Relaxed structures: Mn3Fe4Co2Ni

Films of Mn3Fe4Co2Ni with (110) faces were cut to different thicknesses. Each has the bulk's composition, and bare surfaces. Indices refer to the conventional cell of the ordered crystal (Pmmm). The in-plane lattice was held at the bulk's, and all atoms relaxed.

The (110) surface of Mn3Fe4Co2Ni (Pmmm), 4.0 Å film, spin-polarized, relaxed in PBEsol (doubtful):
20
Lattice="12.2229 0 0 0 4.2484 0 0 0 14.997" pbc="T T F"
Mn 1.26 0.957 5.971
Mn 10.963 0.957 5.971
Co 3.654 0.839 6.434
Mn 6.111 0.835 6.359
Co 8.569 0.839 6.434
Fe 4.876 2.963 6.616
Fe 7.347 2.963 6.616
Fe 2.429 3.052 6.68
Fe 9.793 3.052 6.68
Ni 0 3.158 6.786
Ni 0 1.14 8.211
Fe 2.429 1.246 8.318
Fe 9.793 1.246 8.318
Fe 4.876 1.335 8.381
Fe 7.347 1.335 8.381
Co 3.654 3.46 8.563
Mn 6.111 3.464 8.638
Co 8.569 3.46 8.563
Mn 1.26 3.342 9.026
Mn 10.963 3.342 9.026

The (110) surface of Mn3Fe4Co2Ni (Pmmm), 6.0 Å film, spin-polarized, relaxed in PBEsol (doubtful):
30
Lattice="12.2229 0 0 0 4.2484 0 0 0 16.9941" pbc="T T F"
Mn 1.245 0.701 6.427
Mn 10.978 0.701 6.427
Co 3.66 0.726 6.52
Mn 6.111 0.748 6.483
Co 8.563 0.726 6.52
Ni 0 2.841 6.513
Fe 2.501 2.842 6.523
Fe 9.722 2.842 6.523
Fe 4.882 2.869 6.555
Fe 7.341 2.869 6.555
Ni 0 1.45 8.497
Fe 2.478 1.45 8.497
Fe 4.888 1.45 8.497
Fe 7.335 1.45 8.497
Fe 9.745 1.45 8.497
Mn 1.232 3.574 8.497
Co 3.682 3.574 8.497
Mn 6.111 3.574 8.497
Co 8.541 3.574 8.497
Mn 10.991 3.574 8.497
Fe 4.882 0.031 10.439
Fe 7.341 0.031 10.439
Ni 0 0.058 10.481
Fe 2.501 0.057 10.471
Fe 9.722 0.057 10.471
Co 3.66 2.174 10.474
Mn 6.111 2.152 10.511
Co 8.563 2.174 10.474
Mn 1.245 2.199 10.567
Mn 10.978 2.199 10.567

The (110) surface of Mn3Fe4Co2Ni (Pmmm), 8.0 Å film, spin-polarized, relaxed in PBEsol (doubtful):
40
Lattice="12.2229 0 0 0 4.2484 0 0 0 18.9911" pbc="T T F"
Mn 1.252 0.7 6.447
Mn 10.97 0.7 6.447
Co 3.656 0.718 6.532
Co 8.567 0.718 6.532
Mn 6.111 0.77 6.476
Ni 0 2.84 6.48
Fe 2.5 2.825 6.537
Fe 9.722 2.825 6.537
Fe 4.877 2.876 6.559
Fe 7.346 2.876 6.559
Mn 1.249 3.627 8.404
Mn 10.974 3.627 8.404
Fe 4.878 1.447 8.475
Fe 7.344 1.447 8.475
Ni 0 1.488 8.519
Fe 2.447 1.482 8.537
Fe 9.776 1.482 8.537
Co 3.671 3.594 8.505
Mn 6.111 3.558 8.481
Co 8.552 3.594 8.505
Ni 0 0.012 10.472
Fe 2.447 0.018 10.454
Fe 9.776 0.018 10.454
Fe 4.878 0.053 10.516
Fe 7.344 0.053 10.516
Co 3.671 2.154 10.486
Mn 6.111 2.19 10.51
Co 8.552 2.154 10.486
Mn 1.249 2.121 10.587
Mn 10.974 2.121 10.587
Fe 4.877 2.872 12.432
Fe 7.346 2.872 12.432
Mn 6.111 0.73 12.515
Mn 1.252 0.8 12.544
Co 3.656 0.782 12.459
Co 8.567 0.782 12.459
Mn 10.97 0.8 12.544
Ni 0 2.909 12.511
Fe 2.5 2.923 12.455
Fe 9.722 2.923 12.455
